Relaxed structures from a DFT study of Si on O's site in HfO2 (Pca21)

They can include metastable forms and reference structures, such as a clean host or a free molecule. Learned potentials proposed many of the starting structures, and made any amorphous part.

A periodic cell (Hf64O127Si, charge +6), relaxed in r2SCAN:
192
Lattice="0 10.0601 10.1175 0 10.0601 -10.1175 -10.4923 10.0601 0" pbc="T T T"
O -6.477 15.319 -8.851
O -9.134 19.897 -8.873
O -1.202 10.283 -8.808
O -3.849 14.912 -8.829
O -2.019 12.85 -8.385
O -7.184 17.992 -8.27
Hf -0.226 8.841 -7.567
Hf -5.442 13.934 -7.575
Hf -8.059 16.268 -7.577
Hf -2.872 11.177 -7.539
O -1.447 10.251 -6.287
O -4.042 14.909 -6.292
O -6.681 15.282 -6.314
O -9.303 20.01 -6.318
O -6.689 20.281 -6.275
O -0.733 7.884 -5.766
O -3.341 12.228 -5.756
O -5.984 12.908 -5.768
O -0.75 12.914 -5.797
O -8.595 17.296 -5.772
O -3.352 17.31 -5.811
O -5.956 17.95 -5.755
Hf -10.395 21.272 -5.051
Hf -2.463 8.908 -5.017
Hf -5.093 11.261 -5.023
Hf -7.704 13.937 -5.025
Hf -2.508 13.905 -4.994
Hf -10.327 16.281 -5.017
Hf -5.074 16.273 -5.047
Hf -7.684 18.901 -4.983
O -1.167 5.233 -3.751
O -3.829 9.901 -3.758
O -6.48 10.237 -3.787
O -1.179 10.292 -3.779
O -3.84 14.91 -3.752
O -6.442 15.302 -3.786
O -3.805 19.941 -3.757
O -9.098 19.984 -3.794
O -6.443 20.332 -3.755
O -9.06 14.913 -3.693
O -1.268 15.211 -3.724
O -1.708 17.766 -3.464
O -9.498 22.515 -3.541
O -1.885 7.923 -3.251
O -1.841 12.854 -3.263
O -4.478 17.305 -3.256
O -4.519 12.267 -3.245
O -7.148 12.945 -3.204
O -9.755 17.302 -3.246
O -7.135 17.966 -3.218
O -7.029 22.92 -2.961
Hf -0.134 3.877 -2.464
Hf -2.723 6.256 -2.481
Hf -0.163 8.912 -2.526
Hf -5.415 8.952 -2.484
Hf -2.798 11.25 -2.482
Hf -8.036 11.267 -2.508
Hf -0.178 13.909 -2.503
Hf -5.392 13.952 -2.54
Hf -8.034 16.314 -2.49
Hf -2.817 16.267 -2.48
Hf -5.37 18.96 -2.489
Hf -8.026 21.218 -2.441
O -1.411 10.257 -1.258
O -6.626 15.312 -1.267
O -9.284 19.964 -1.258
O -9.25 24.967 -1.328
O -1.371 5.254 -1.249
O -4.034 9.891 -1.237
O -6.653 10.265 -1.247
O -4.029 14.92 -1.222
O -1.389 15.286 -1.243
O -4.008 19.957 -1.231
O -6.626 20.334 -1.231
O -9.249 14.913 -1.043
O -0.711 12.914 -0.756
O -0.705 2.889 -0.654
O -3.319 7.231 -0.693
O -5.961 7.9 -0.725
O -0.72 7.911 -0.747
O -8.57 12.251 -0.676
O -3.347 12.257 -0.694
O -5.96 12.931 -0.713
O -8.605 17.308 -0.723
O -3.335 17.293 -0.728
O -5.955 17.95 -0.728
O -0.732 17.964 -0.717
O -8.595 22.315 -0.727
O -3.347 22.34 -0.739
O -8.555 27.309 -0.706
O -5.888 23.053 -0.609
Hf -7.59 13.929 -0.114
Hf -2.496 3.91 -0.046
Hf -5.073 6.221 0.021
Hf -7.683 8.846 -0.006
Hf -2.469 8.924 0.019
Hf -5.052 11.233 0.014
Hf -10.335 11.258 0.007
Hf -2.45 13.947 0.037
Hf -5.081 16.288 0.048
Hf -10.371 16.389 0.023
Hf -7.695 18.987 -0.008
Hf -2.457 18.956 0.04
Hf -5.069 21.332 0.048
Hf -7.682 23.996 0.008
Hf -10.325 26.318 0.008
Hf -10.323 21.33 0.052
O -1.272 5.255 1.254
O -3.842 9.907 1.285
O -6.457 10.237 1.279
O -1.226 10.275 1.27
O -3.844 14.889 1.333
O -6.495 15.226 1.327
O -1.225 15.305 1.291
O -3.855 19.922 1.294
O -9.074 19.961 1.276
O -6.459 20.342 1.291
O -9.097 24.969 1.254
O -7.135 17.996 1.704
O -4.541 7.227 1.809
O -1.881 7.887 1.768
O -4.595 12.257 1.827
O -7.207 12.847 1.823
O -1.913 12.925 1.799
O -9.715 17.28 1.795
O -4.542 17.287 1.783
O -1.947 17.962 1.841
O -7.184 23.001 1.824
O -9.802 27.33 1.807
O -9.644 12.397 1.916
O -9.795 22.307 1.851
O -4.563 22.28 1.868
O -9.182 14.79 1.969
Hf -0.592 3.812 2.528
Hf -2.824 6.261 2.546
Hf -0.185 8.947 2.513
Hf -8.007 10.91 2.492
Hf -2.795 11.274 2.542
Hf -5.434 18.962 2.509
Hf -5.396 8.866 2.577
Hf -5.367 13.892 2.626
Hf -0.194 13.936 2.565
Hf -2.843 16.282 2.573
Hf -8.039 21.32 2.568
Si -8.379 13.552 2.73
Hf -7.995 16.562 2.711
O -7.477 14.702 3.637
O -1.409 5.216 3.833
O -4.042 9.913 3.815
O -1.425 10.313 3.796
O -1.514 15.267 3.835
O -9.302 19.927 3.82
O -4.098 19.919 3.832
O -6.681 20.196 3.827
O -9.314 24.987 3.833
O -4.268 15.041 3.854
O -8.602 12.523 4.035
O -6.255 17.572 4.07
O -0.783 7.964 4.239
O -3.366 12.325 4.299
O -0.71 12.939 4.38
O -8.799 17.21 4.418
O -3.401 17.345 4.358
O -8.575 22.29 4.385
O -5.995 12.898 4.456
Hf -2.476 8.949 5.032
Hf -5.05 11.252 5.108
Hf -2.43 13.91 5.149
Hf -7.759 18.956 5.101
Hf -10.323 21.325 5.086
Hf -5.031 16.395 5.236
Hf -0.12 6.535 5.43
Hf -7.749 13.705 5.538
O -9.143 15.061 6.17
O -6.447 15.187 6.249
O -1.228 10.246 6.351
O -3.786 14.972 6.374
O -9.08 19.939 6.353
O -7.058 17.876 6.767
O -4.469 12.275 6.857
O -1.868 12.945 6.924
O -4.479 17.341 6.923
O -9.785 22.296 6.918
O -9.706 17.383 7.026
Hf -2.787 11.257 7.624
Hf -8.009 16.286 7.606
Hf -0.175 8.992 7.673
Hf -5.305 13.93 7.668
O -6.611 15.31 8.822
O -1.392 10.289 8.898
O -3.985 14.95 8.883
O -9.273 19.971 8.878

A periodic cell (Hf32O63Si, charge +6), relaxed in r2SCAN:
96
Lattice="10.4923 0 0 5.2462 -10.0601 0 5.2462 0 -10.1175" pbc="T T T"
Hf 15.908 -8.869 -10.092
Hf 10.662 -8.805 -10.082
Hf 15.923 -3.84 -10.083
Hf 8.004 -1.167 -10.08
Hf 13.34 -1.107 -10.1
O 9.149 -4.65 -8.919
O 11.88 -0.201 -8.852
O 14.533 -9.889 -8.839
O 19.782 -9.787 -8.816
O 17.115 -5.207 -8.793
O 14.527 -4.83 -8.816
O 6.622 -0.092 -8.844
O 11.963 -5.365 -8.607
O 8.425 -7.251 -8.429
O 5.95 -2.758 -8.355
O 16.336 -7.893 -8.301
O 13.652 -7.247 -8.26
O 11.214 -2.922 -8.292
O 13.858 -2.061 -8.315
O 8.518 -2.106 -8.226
O 11.186 -7.658 -8.04
Hf 9.823 -6.06 -7.762
Hf 13.067 -9.146 -7.558
Hf 18.143 -8.922 -7.597
Hf 12.991 -3.673 -7.617
Hf 10.338 -1.218 -7.58
Hf 5.083 -1.091 -7.592
Hf 15.528 -6.217 -7.472
Hf 7.521 -3.774 -7.485
Si 12.383 -6.5 -7.282
O 13.583 -5.45 -6.554
O 8.628 -5.242 -6.368
O 14.42 -9.941 -6.278
O 9.162 -9.748 -6.264
O 11.179 -5.612 -6.275
O 6.549 -0.2 -6.283
O 11.767 -0.245 -6.291
O 6 -4.979 -6.217
O 12.465 -7.756 -6.018
O 7.206 -7.812 -5.901
O 4.493 -2.192 -5.895
O 12.454 -2.965 -5.801
O 9.78 -2.317 -5.829
O 15.046 -7.268 -5.669
O 7.155 -2.829 -5.652
Hf 13.323 -1.168 -5.053
Hf 10.782 -9.04 -4.952
Hf 16.021 -8.891 -5.025
Hf 10.717 -3.868 -4.979
Hf 8.169 -1.227 -4.992
Hf 7.744 -6.222 -4.793
Hf 5.394 -3.617 -4.786
Hf 13.327 -6.45 -4.621
O 14.581 -4.948 -3.863
O 9.394 -9.923 -3.762
O 14.647 -9.848 -3.753
O 11.976 -5.139 -3.768
O 9.303 -4.862 -3.814
O 6.716 -0.15 -3.786
O 12.043 -0.109 -3.741
O 11.573 -7.678 -3.572
O 6.678 -5.043 -3.605
O 8.898 -7.357 -3.533
O 6.26 -7.632 -3.419
O 3.519 -2.279 -3.391
O 11.29 -2.767 -3.326
O 8.674 -2.118 -3.206
O 6.07 -2.747 -3.071
O 14.078 -7.298 -2.983
Hf 10.392 -6.168 -2.566
Hf 7.792 -8.843 -2.483
Hf 12.989 -3.79 -2.517
Hf 10.43 -1.137 -2.466
Hf 13.023 -8.944 -2.435
Hf 5.202 -6.142 -2.39
Hf 7.809 -3.728 -2.398
Hf 5.096 -1.13 -2.42
O 11.723 -5.177 -1.268
O 3.885 -4.784 -1.315
O 9.163 -4.839 -1.275
O 6.516 -0.156 -1.251
O 9.094 -9.869 -1.228
O 14.416 -9.788 -1.205
O 1.247 -0.088 -1.229
O 6.539 -5.15 -1.101
O 7.12 -7.775 -0.779
O 12.34 -7.831 -0.799
O 9.726 -7.241 -0.841
O 1.903 -2.795 -0.784
O 9.788 -2.159 -0.734
O 4.511 -2.138 -0.685
O 7.199 -2.817 -0.6
O 4.58 -7.061 -0.541
Hf 8.095 -6.146 -0.055
Hf 13.188 -6.137 -0.084
Hf 5.399 -3.761 -0.009

A periodic cell (Hf64O127Si, charge +6), relaxed in r2SCAN:
192
Lattice="0 10.0601 10.1175 0 10.0601 -10.1175 -10.4923 10.0601 0" pbc="T T T"
O -6.502 15.306 -8.86
O -9.159 19.953 -8.883
O -1.227 10.275 -8.833
O -3.876 14.889 -8.828
O -2.013 12.87 -8.384
O -7.215 17.997 -8.286
Hf -0.216 8.849 -7.6
Hf -2.849 11.188 -7.596
Hf -5.48 13.907 -7.59
Hf -8.075 16.254 -7.581
O -1.677 14.978 -6.358
O -1.343 10.382 -6.281
O -4.209 14.93 -6.264
O -6.751 15.25 -6.311
O -9.225 19.894 -6.318
O -0.711 7.922 -5.78
O -3.269 12.265 -5.842
O -5.981 12.884 -5.782
O -8.594 17.245 -5.75
O -3.375 17.247 -5.757
O -5.971 17.937 -5.802
Hf -5.071 11.248 -5.052
Hf -2.43 8.923 -5.037
Hf -7.732 13.892 -5.042
Hf -10.345 16.261 -5.044
Hf -5.165 16.284 -5.019
Hf -7.655 18.869 -5.034
Hf -10.239 21.111 -4.985
Hf -2.74 13.95 -4.914
O -1.183 5.208 -3.784
O -3.784 9.941 -3.774
O -6.433 10.237 -3.811
O -1.128 10.227 -3.766
O -9.085 14.889 -3.755
O -1.27 15.248 -3.822
O -6.492 15.272 -3.768
O -9.089 19.936 -3.802
O -3.822 19.932 -3.792
O -6.464 20.316 -3.78
O -9.073 25.049 -3.776
O -3.912 14.977 -3.699
O -9.527 22.485 -3.591
O -1.735 12.792 -3.493
O -4.425 12.374 -3.358
O -1.907 7.901 -3.265
O -1.914 17.943 -3.255
O -7.143 12.902 -3.223
O -9.789 17.256 -3.231
O -4.553 17.3 -3.236
O -7.164 17.949 -3.24
O -7.054 22.913 -3.009
Hf -0.156 3.854 -2.508
Hf -2.747 6.237 -2.497
Hf -0.184 8.85 -2.492
Hf -5.423 8.938 -2.49
Hf -8.059 11.236 -2.52
Hf -2.759 11.265 -2.506
Hf -5.445 13.937 -2.491
Hf -0.187 13.942 -2.537
Hf -8.045 16.271 -2.526
Hf -2.826 16.336 -2.464
Hf -5.399 18.957 -2.498
Hf -8.025 21.226 -2.442
O -1.4 5.222 -1.286
O -4.047 9.902 -1.262
O -1.442 10.224 -1.259
O -6.676 10.252 -1.266
O -6.675 15.298 -1.251
O -1.419 15.254 -1.291
O -4.021 19.943 -1.257
O -9.299 19.953 -1.276
O -9.297 24.961 -1.276
O -9.27 14.906 -1.172
O -4.065 14.916 -1.211
O -6.644 20.33 -1.246
O -0.76 12.854 -0.868
O -3.377 12.278 -0.773
O -8.62 22.305 -0.752
O -3.353 22.312 -0.758
O -8.611 27.337 -0.758
O -3.347 7.212 -0.695
O -5.99 7.892 -0.725
O -0.746 7.884 -0.73
O -8.618 12.241 -0.678
O -6.005 12.915 -0.697
O -8.605 17.291 -0.719
O -3.343 17.273 -0.693
O -0.734 17.94 -0.726
O -5.966 17.952 -0.722
O -0.718 2.904 -0.641
O -5.915 23.033 -0.641
Hf -2.547 3.882 -0.081
Hf -7.69 13.931 -0.068
Hf -10.346 16.344 -0.054
Hf -5.109 6.205 0
Hf -7.718 8.86 -0.018
Hf -2.498 8.901 0.024
Hf -10.375 11.222 -0.042
Hf -5.07 11.245 -0.001
Hf -2.486 13.945 0.02
Hf -5.096 16.272 0.05
Hf -7.695 18.976 -0.013
Hf -2.459 18.951 0.009
Hf -10.356 21.307 0.031
Hf -5.082 21.32 0.027
Hf -7.709 23.984 -0.006
Hf -10.347 26.306 0.01
O -1.32 5.367 1.177
O -6.473 10.243 1.245
O -3.86 9.896 1.266
O -1.229 10.23 1.267
O -3.836 14.882 1.324
O -6.45 15.239 1.313
O -1.234 15.28 1.264
O -9.103 19.91 1.262
O -3.861 19.914 1.264
O -6.477 20.324 1.267
O -9.106 24.961 1.259
O -9.018 14.736 1.513
O -1.921 12.876 1.744
O -7.139 17.983 1.73
O -4.587 7.208 1.802
O -1.956 7.894 1.828
O -4.614 12.237 1.816
O -9.774 17.195 1.792
O -4.549 17.282 1.801
O -1.944 17.965 1.838
O -9.809 22.286 1.806
O -4.569 22.268 1.837
O -7.205 22.973 1.801
O -9.804 27.336 1.792
O -7.323 12.851 1.873
O -9.769 12.428 2.088
Hf -0.584 3.991 2.339
Hf -5.409 8.889 2.531
Hf -0.21 8.88 2.528
Hf -7.984 10.945 2.499
Hf -2.797 11.234 2.545
Hf -0.209 13.907 2.544
Hf -8.011 16.449 2.531
Hf -5.416 18.967 2.511
Hf -8.059 21.285 2.535
Hf -2.921 6.26 2.565
Hf -5.428 13.875 2.635
Hf -2.854 16.275 2.563
Si -8.561 13.588 2.838
O -7.375 14.673 3.555
O -4.029 9.862 3.798
O -6.639 10.208 3.805
O -1.414 10.21 3.792
O -4.27 15.032 3.833
O -1.518 15.244 3.81
O -9.298 19.865 3.807
O -4.034 19.928 3.81
O -6.668 20.235 3.8
O -9.354 24.966 3.805
O -9.739 14.441 3.867
O -8.493 12.324 4.095
O -6.096 17.735 4.173
O -0.768 7.77 4.279
O -3.352 12.278 4.286
O -0.729 12.888 4.34
O -8.628 17.137 4.319
O -8.59 22.264 4.339
O -3.337 17.323 4.379
O -5.952 12.895 4.468
Hf -2.467 8.871 5.065
Hf -5.046 11.22 5.086
Hf -2.441 13.885 5.127
Hf -10.371 16.258 5.129
Hf -7.722 18.927 5.057
Hf -10.321 21.28 5.066
Hf -5.015 16.389 5.215
Hf -7.751 13.701 5.473
O -6.436 15.185 6.211
O -1.204 10.23 6.323
O -9.055 19.921 6.328
O -3.783 14.948 6.367
O -9.799 17.289 6.819
O -7.111 17.901 6.798
O -4.482 12.253 6.852
O -1.884 12.911 6.898
O -4.5 17.326 6.927
O -9.786 22.283 6.884
Hf -0.178 8.892 7.597
Hf -2.791 11.216 7.591
Hf -5.332 13.918 7.622
Hf -8.037 16.305 7.616
O -6.646 15.295 8.805
O -9.302 19.946 8.849
O -1.394 10.277 8.869
O -4.025 14.932 8.868

A periodic cell (Hf32O63Si, charge +5, atomic moments summing to 0.6 μB), relaxed in r2SCAN:
96
Lattice="10.4923 0 0 5.2462 -10.0601 0 5.2462 0 -10.1175" pbc="T T T"
Hf 13.341 -6.214 -10.109
Hf 10.681 -3.868 -10.104
Hf 13.338 -1.233 -10.066
O 9.279 -4.972 -8.856
O 14.551 -4.814 -8.867
O 9.846 -10.014 -8.782
O 14.528 -9.888 -8.83
O 17.214 -5.287 -8.82
O 11.916 -5.236 -8.848
O 11.897 -0.228 -8.832
O 16.33 -7.781 -8.463
O 6.043 -2.912 -8.437
O 8.594 -2.259 -8.419
O 11.161 -7.935 -8.326
O 8.698 -7.745 -8.27
O 13.777 -7.138 -8.309
O 11.183 -2.897 -8.304
O 13.874 -2.193 -8.277
Hf 10.432 -6.066 -7.599
Hf 15.538 -6.123 -7.591
Hf 7.72 -3.903 -7.6
Hf 12.936 -3.844 -7.579
Si 9.893 -8.822 -7.473
Hf 13.053 -8.805 -7.473
Hf 10.214 -1.262 -7.537
Hf 17.637 -8.855 -7.434
Hf 5.134 -1.515 -7.409
O 11.173 -9.765 -6.66
O 8.765 -9.891 -6.604
O 11.716 -5.214 -6.301
O 6.456 -5.143 -6.297
O 9.089 -5.006 -6.336
O 14.332 -4.82 -6.305
O 8.774 -0.032 -6.274
O 9.84 -7.565 -6.175
O 11.374 -0.113 -6.191
O 6.935 -2.604 -6.04
O 14.98 -7.297 -5.927
O 12.346 -2.801 -5.825
O 9.666 -2.375 -5.829
O 12.418 -7.846 -5.696
O 17.515 -7.808 -5.699
O 4.442 -2.188 -5.678
Hf 8.019 -6.202 -5.029
Hf 13.357 -6.215 -5.034
Hf 5.413 -3.874 -5.014
Hf 10.711 -3.885 -5
Hf 13.21 -1.167 -5.032
Hf 8.089 -1.364 -4.894
Hf 15.791 -8.763 -4.789
Hf 10.722 -8.695 -4.715
O 9.343 -9.963 -3.882
O 6.714 -0.14 -3.903
O 11.973 -5.253 -3.774
O 6.72 -5.241 -3.78
O 9.306 -4.905 -3.792
O 14.593 -4.883 -3.765
O 14.601 -10.017 -3.693
O 11.976 -0.16 -3.701
O 8.913 -7.419 -3.564
O 14.076 -7.389 -3.403
O 11.275 -2.882 -3.276
O 6.114 -2.822 -3.35
O 3.378 -2.208 -3.271
O 8.702 -2.28 -3.187
O 6.126 -7.847 -3.147
O 11.422 -7.832 -3.084
Hf 5.133 -1.224 -2.584
Hf 13.077 -8.961 -2.466
Hf 7.837 -8.896 -2.536
Hf 5.129 -6.187 -2.475
Hf 10.387 -6.174 -2.481
Hf 7.753 -3.9 -2.463
Hf 13.019 -3.868 -2.518
Hf 10.437 -1.261 -2.426
O 9.188 -9.907 -1.311
O 3.863 -4.889 -1.251
O 9.153 -4.883 -1.272
O 6.552 -0.262 -1.322
O 14.425 -9.903 -1.167
O 11.786 -5.288 -1.24
O 6.502 -5.211 -1.244
O 1.336 -0.248 -1.154
O 7.227 -7.876 -0.761
O 9.773 -7.268 -0.812
O 4.547 -7.219 -0.753
O 1.938 -2.874 -0.779
O 4.578 -2.22 -0.801
O 12.468 -7.964 -0.698
O 7.197 -2.877 -0.68
O 9.803 -2.234 -0.702
Hf 5.51 -8.862 -0.148
Hf 10.689 -8.949 -0.075
Hf 2.913 -1.236 -0.052
Hf 13.281 -6.265 -0.024
Hf 10.723 -3.898 -0.033

A periodic cell (Hf64O127Si, charge +5, atomic moments summing to 0.6 μB), relaxed in r2SCAN:
192
Lattice="0 10.0601 10.1175 0 10.0601 -10.1175 -10.4923 10.0601 0" pbc="T T T"
O -6.498 15.313 -8.854
O -0.648 10.121 -8.794
O -3.839 14.882 -8.839
O -1.766 12.389 -8.286
O -7.199 17.969 -8.34
Hf -5.521 13.994 -7.572
Hf -8.067 16.262 -7.632
Hf -3.297 11.29 -7.47
Si -0.564 11.314 -7.478
Hf -0.158 8.558 -7.391
O -9.775 20.413 -6.676
O -1.682 10.244 -6.605
O -4.103 14.916 -6.31
O -1.445 15.132 -6.344
O -6.737 15.319 -6.307
O -6.809 20.202 -6.26
O -0.646 12.566 -6.181
O -8.83 17.569 -6.031
O -6.025 12.933 -5.808
O -3.36 17.251 -5.779
O -6.003 17.884 -5.78
O -0.848 7.875 -5.664
O -3.479 12.305 -5.731
O -8.576 22.331 -5.67
Hf -7.739 13.91 -5.059
Hf -2.579 8.896 -5.038
Hf -2.551 13.955 -5.027
Hf -10.375 16.225 -5.019
Hf -5.105 16.25 -5.029
Hf -5.233 11.291 -4.938
Hf -7.641 18.831 -4.925
Hf -10.31 21.479 -4.705
O -1.217 10.177 -3.885
O -9.052 20.012 -3.922
O -1.236 5.234 -3.787
O -3.867 9.91 -3.763
O -9.111 14.912 -3.796
O -3.833 14.881 -3.775
O -6.478 15.255 -3.779
O -1.256 15.261 -3.801
O -3.827 19.921 -3.778
O -9.101 24.95 -3.789
O -6.498 10.221 -3.745
O -6.42 20.255 -3.745
O -1.706 12.749 -3.528
O -7.142 12.867 -3.3
O -9.738 17.313 -3.325
O -1.908 17.934 -3.262
O -7.121 22.953 -3.271
O -1.974 7.898 -3.247
O -4.515 12.277 -3.217
O -4.535 17.245 -3.247
O -7.131 17.89 -3.217
O -9.691 22.351 -3.061
Hf -0.205 3.861 -2.539
Hf -2.83 6.222 -2.532
Hf -5.431 8.875 -2.507
Hf -0.211 8.853 -2.539
Hf -8.039 11.229 -2.524
Hf -2.81 11.234 -2.519
Hf -5.439 13.931 -2.486
Hf -0.192 13.983 -2.479
Hf -8.069 16.23 -2.488
Hf -2.807 16.284 -2.509
Hf -5.366 18.923 -2.479
Hf -7.958 21.288 -2.479
O -1.456 5.23 -1.277
O -4.037 9.879 -1.262
O -1.417 10.246 -1.31
O -9.322 14.92 -1.264
O -4.056 14.932 -1.257
O -6.682 15.281 -1.26
O -1.436 15.257 -1.272
O -9.276 19.91 -1.33
O -4.018 19.922 -1.251
O -9.279 24.939 -1.265
O -6.662 10.257 -1.238
O -6.639 20.284 -1.24
O -0.742 7.874 -0.77
O -8.595 12.278 -0.755
O -3.347 12.255 -0.764
O -0.748 12.901 -0.757
O -0.748 17.91 -0.755
O -5.995 22.947 -0.759
O -8.582 27.314 -0.755
O -0.759 2.897 -0.746
O -3.373 7.205 -0.724
O -5.966 7.895 -0.707
O -5.982 12.923 -0.715
O -8.619 17.259 -0.717
O -3.34 17.297 -0.715
O -5.975 17.941 -0.698
O -8.555 22.243 -0.662
O -3.369 22.3 -0.742
Hf -10.31 11.299 -0.174
Hf -2.529 3.882 -0.085
Hf -5.084 6.203 0.005
Hf -7.664 8.853 -0.013
Hf -2.482 8.898 -0.007
Hf -5.092 11.232 0.007
Hf -7.698 13.943 -0.008
Hf -2.472 13.903 0.035
Hf -10.363 16.286 -0.004
Hf -5.096 16.273 0.019
Hf -7.73 18.945 0.004
Hf -2.432 18.901 0.037
Hf -10.334 21.28 -0.019
Hf -5.116 21.271 -0.043
Hf -7.718 23.95 0.01
Hf -10.331 26.294 -0.039
O -1.27 5.103 1.24
O -1.245 10.233 1.244
O -3.87 9.857 1.271
O -6.483 10.285 1.315
O -9.102 14.893 1.265
O -3.857 14.908 1.269
O -6.481 15.303 1.263
O -1.22 15.28 1.263
O -9.117 19.912 1.253
O -3.841 19.934 1.28
O -6.475 20.314 1.284
O -9.105 24.958 1.259
O -9.74 27.342 1.644
O -4.668 22.415 1.701
O -4.578 7.188 1.824
O -1.937 7.839 1.76
O -9.817 12.206 1.79
O -4.562 12.255 1.775
O -1.945 12.918 1.818
O -7.211 12.973 1.794
O -9.842 17.221 1.815
O -4.559 17.277 1.806
O -7.222 17.945 1.806
O -1.895 17.93 1.83
O -9.837 22.287 1.792
O -7.227 23.009 1.834
Hf -0.11 4.026 2.5
Hf -2.85 6.226 2.545
Hf -5.461 8.878 2.541
Hf -0.213 8.885 2.525
Hf -2.838 11.233 2.537
Hf -5.429 13.932 2.522
Hf -0.195 13.905 2.538
Hf -2.846 16.24 2.541
Hf -8.056 16.279 2.546
Hf -8.097 21.299 2.535
Hf -7.918 11.34 2.648
Hf -5.521 18.896 2.559
O -4.129 9.883 3.809
O -1.479 10.225 3.796
O -9.325 14.918 3.81
O -4.07 14.906 3.797
O -6.684 15.266 3.795
O -1.452 15.298 3.804
O -9.363 19.936 3.807
O -6.783 20.307 3.833
O -9.315 25.053 3.794
O -4.256 19.975 3.878
O -6.007 12.838 4.249
O -0.767 7.839 4.304
O -3.365 12.233 4.34
O -8.622 17.262 4.335
O -3.409 17.302 4.309
O -6.039 17.917 4.328
O -8.647 22.322 4.333
O -0.735 12.931 4.351
Hf -2.48 8.878 5.073
Hf -5.09 11.24 5.103
Hf -7.677 13.939 5.096
Hf -2.488 13.905 5.064
Hf -10.339 16.298 5.1
Hf -5.111 16.266 5.064
Hf -7.762 18.937 5.082
Hf -10.365 21.299 5.078
O -1.224 10.236 6.35
O -3.852 14.911 6.328
O -6.459 15.268 6.331
O -9.105 19.932 6.362
O -4.562 17.279 6.848
O -4.529 12.232 6.859
O -1.93 12.919 6.863
O -9.796 17.255 6.864
O -7.172 17.935 6.88
O -9.804 22.282 6.912
Hf -0.184 8.864 7.605
Hf -2.801 11.229 7.594
Hf -5.424 13.911 7.598
Hf -8.028 16.258 7.598
O -1.412 10.263 8.915
O -4.041 14.89 8.864
O -6.653 15.271 8.861
O -9.268 19.892 8.94

A periodic cell (Hf32O63Si, charge +5, atomic moments summing to 0.6 μB), relaxed in r2SCAN:
96
Lattice="10.4923 0 0 5.2462 -10.0601 0 5.2462 0 -10.1175" pbc="T T T"
Hf 15.938 -8.895 -10.113
Hf 8.03 -1.224 -10.092
O 11.88 -10.029 -8.879
O 19.815 -9.837 -8.88
O 14.561 -4.868 -8.875
O 11.909 -0.225 -8.883
O 14.558 -9.904 -8.846
O 12.047 -5.306 -8.781
O 17.142 -5.246 -8.836
O 9.189 -4.772 -8.843
O 8.536 -7.357 -8.499
O 5.955 -2.728 -8.468
O 11.22 -2.895 -8.355
O 13.854 -2.097 -8.377
O 16.356 -7.916 -8.338
O 13.509 -7.255 -8.346
O 8.509 -2.12 -8.268
Hf 13.114 -9.13 -7.56
Hf 18.126 -8.96 -7.622
Hf 15.51 -6.217 -7.553
Hf 12.962 -3.656 -7.614
Hf 10.332 -1.252 -7.598
Hf 5.074 -1.125 -7.619
Hf 7.486 -3.781 -7.546
Si 12.347 -6.333 -7.384
Hf 9.663 -6.144 -7.401
O 13.603 -5.437 -6.618
O 11.25 -5.203 -6.481
O 5.865 -4.883 -6.396
O 14.374 -9.973 -6.285
O 9.056 -9.909 -6.342
O 8.486 -5.067 -6.251
O 11.705 -0.248 -6.327
O 6.483 -0.11 -6.345
O 12.288 -7.642 -6.207
O 17.553 -7.828 -5.961
O 4.438 -2.265 -5.962
O 9.745 -2.304 -5.857
O 14.935 -7.34 -5.779
O 12.407 -2.907 -5.819
O 7.068 -2.757 -5.763
O 9.611 -7.332 -5.729
Hf 10.623 -8.933 -5.074
Hf 15.968 -8.917 -5.07
Hf 13.29 -1.2 -5.078
Hf 10.665 -3.841 -4.984
Hf 8.085 -1.226 -5.01
Hf 5.39 -3.657 -4.866
Hf 7.911 -6.454 -4.741
Hf 13.293 -6.485 -4.698
O 14.572 -4.987 -3.91
O 9.331 -9.899 -3.8
O 14.59 -9.896 -3.789
O 11.989 -5.162 -3.829
O 6.713 -5.107 -3.763
O 9.366 -4.953 -3.811
O 6.67 -0.184 -3.81
O 11.968 -0.176 -3.785
O 11.575 -7.701 -3.619
O 6.262 -7.697 -3.48
O 3.52 -2.299 -3.414
O 11.311 -2.82 -3.314
O 8.683 -2.227 -3.31
O 14.083 -7.36 -3.106
O 8.803 -7.339 -3.137
O 6.072 -2.794 -3.133
Hf 7.75 -8.956 -2.472
Hf 12.977 -8.979 -2.509
Hf 5.204 -6.185 -2.501
Hf 10.449 -6.209 -2.546
Hf 7.792 -3.828 -2.484
Hf 13.012 -3.836 -2.546
Hf 5.103 -1.159 -2.482
Hf 10.384 -1.209 -2.543
O 14.38 -9.879 -1.286
O 11.778 -5.215 -1.294
O 9.186 -4.856 -1.318
O 3.916 -4.84 -1.327
O 1.23 -0.205 -1.282
O 6.509 -0.199 -1.282
O 9.103 -9.918 -1.242
O 6.543 -5.219 -1.226
O 12.369 -7.856 -0.853
O 7.116 -7.874 -0.776
O 1.938 -2.845 -0.805
O 9.78 -2.209 -0.797
O 4.597 -7.168 -0.691
O 9.811 -7.221 -0.714
O 7.189 -2.893 -0.671
O 4.531 -2.2 -0.706
Hf 5.354 -8.939 -0.139
Hf 8.101 -6.193 -0.144
Hf 13.276 -6.179 -0.075
Hf 5.408 -3.868 -0.001
Hf 10.682 -3.883 -0.024
Hf 8.065 -1.192 -0.038
